Relaxed structures: As3SbSe3Te3

In As3SbSe3Te3, one As atom in 9 (next to 3 Se and 3 Te) was replaced by Sn or Hf. All runs used one cell of 30 atoms, in which the atoms and the lattice relaxed.

As3SbSe3Te3 (P1), relaxed in PBEsol:
30
Lattice="6.9053 -3.9534 0.0143 -2.2897 3.9407 9.5673 -6.9093 -7.9139 0.0038" pbc="T T T"
Te -3.477 -5.932 0.013
Te 3.43 -5.93 0.021
Te 3.431 -1.974 0.015
As -4.692 -7.92 1.775
As 2.214 -7.917 1.783
As 2.216 -3.962 1.777
Sb -1.162 -9.897 2.108
Sb -1.161 -5.941 2.102
Sb -1.159 -1.985 2.096
Se -5.639 -5.926 3.321
Se 1.268 -5.924 3.329
Se 1.269 -1.968 3.323
Se -2.375 -7.915 3.543
Se -2.374 -3.959 3.537
Se 4.533 -3.957 3.545
Te -3.433 -5.948 6.072
Te -3.432 -1.992 6.066
Te 3.475 -1.989 6.074
Se -6.856 -3.971 6.271
Se 0.051 -3.969 6.28
Se 0.052 -0.013 6.274
As -4.715 -3.971 7.546
As 2.193 -0.013 7.548
As 2.192 -3.968 7.554
As -1.068 -5.95 7.764
As -1.067 -1.994 7.758
As -1.065 1.962 7.752
Te -9.14 -3.971 9.51
Te -2.233 -3.969 9.518
Te -2.232 -0.013 9.512

Sn substituting for As (next to 3 Se and 3 Te) in As3SbSe3Te3 (P1), 1 in 9, relaxed in PBEsol:
30
Lattice="6.9121 -3.9746 0.0406 -2.2788 3.9226 9.5535 -6.9002 -7.9268 0.0147" pbc="T T T"
As 2.212 -7.919 1.807
As 2.219 -3.998 1.767
Sn -4.615 -7.936 2.008
Sb -1.126 -9.937 2.087
Sb -1.143 -5.945 2.086
Sb -1.139 -2.001 2.127
Se 1.272 -5.936 3.332
Se -5.699 -5.76 3.439
Se -2.378 -3.963 3.527
Se 1.193 -2.143 3.474
Se -2.264 -7.936 3.633
Se 4.544 -3.983 3.556
Te -3.444 -2.037 6.03
Te 3.518 -2.026 6.038
Te -3.419 -5.98 6.097
Se -6.851 -4.009 6.277
Se 0.059 -3.994 6.274
Se 0.058 -0.07 6.256
As 2.212 -4.013 7.512
As -4.713 -3.995 7.552
As 2.27 -0.037 7.613
As -1.002 -2.007 7.704
As -1.051 1.904 7.674
As -1.076 -6.033 7.832
Te -2.285 -7.998 9.472
Te -2.213 -4.003 9.533
Te -5.727 -1.96 9.529
Te -2.221 -0.039 9.511
Te 1.178 1.896 9.533
Te 1.157 -2.02 9.571

Hf substituting for As (next to 3 Se and 3 Te) in As3SbSe3Te3 (P1), 1 in 9, relaxed in PBEsol:
30
Lattice="7.03 -3.9927 -0.0011 -2.3745 3.9411 9.4726 -6.9822 -7.9012 0.039" pbc="T T T"
Te 3.442 -1.951 0.047
Te 3.491 -5.963 0.066
Te -3.553 -5.946 0.086
As 2.333 -4.049 1.794
As 2.372 -7.862 1.864
Sb -1.16 -9.974 2.015
Hf -4.687 -7.892 1.987
Sb -1.145 -5.907 1.973
Sb -1.157 -1.981 2.041
Se -5.726 -5.925 3.344
Se 1.342 -5.937 3.293
Se 1.29 -1.968 3.322
Se -2.497 -7.93 3.432
Se -2.441 -3.954 3.447
Se 4.578 -3.999 3.448
Te -3.53 -5.935 6.031
Te -3.504 -2.019 6.04
Te 3.46 -2.025 5.978
Se 0.022 0.043 6.214
Se 0.036 -4.057 6.251
Se -6.967 -3.955 6.261
As 2.222 -0.021 7.446
As 2.258 -4.025 7.466
As -1.076 1.966 7.531
As -1.08 -5.994 7.616
As -4.72 -3.98 7.59
As -1.168 -2.064 7.73
Te -2.276 -3.997 9.419
Te -2.28 -0.027 9.428
Te -9.266 -3.964 9.496
